W2Ti2Se3Te5 (P3m1)

This crystal was derived from W2Mo2Se3Te5 (P3m1; itself made from MoTe2 by substitution) by replacing Mo by Ti.

How was it computed?
The geometry is from rev-vdW-DF2 (VASP, 500 eV cutoff) under symmetry constraints.

Computing times, on virtual CPUs of a shared Intel Xeon server
Method | k-points | One run
rev-vdW-DF2 (VASP) | 10×10×1 | 3.2 min on 16 CPUs
HSEsol (VASP) | 6×6×1 | 12 min on 16 CPUs
One run is the wall time to compute the 12-atom cell from scratch, at fixed geometry with those k-points, plus any analysis of its bands, orbitals and charges, which differs between methods.

The density of states is a broadened average over interpolated bands, and can be 20% or more from the value at the Fermi level itself.

Where are the atoms?
The crystal is trigonal (P3m1). Its primitive cell in POSCAR format:
W2Ti2Se3Te5
1.0
-3.5279 0 0
1.764 -3.0553 0
0 0 27.178
Se Ti Te W
3 2 5 2
Direct
0.6667 0.3333 0.6869
0.3333 0.6667 0.9347
0.3333 0.6667 0.4401
0.6667 0.3333 0.879
0.3333 0.6667 0.6314
0.3333 0.6667 0.8082
0.6667 0.3333 0.5605
0.6667 0.3333 0.1883
0.3333 0.6667 0.314
0.6667 0.3333 0.054
0.6667 0.3333 0.3817
0.3333 0.6667 0.1212

What does the calculation predict?
Formation energy (eV/atom): rev-vdW-DF2 gives −0.485
Volume per atom (Å³): rev-vdW-DF2 gives 24.41
Density of states within 0.4 eV of E_F (states/eV per atom): rev-vdW-DF2 gives 0.44

It has no band gap in rev-vdW-DF2, and the states at the Fermi level are mainly Ti d.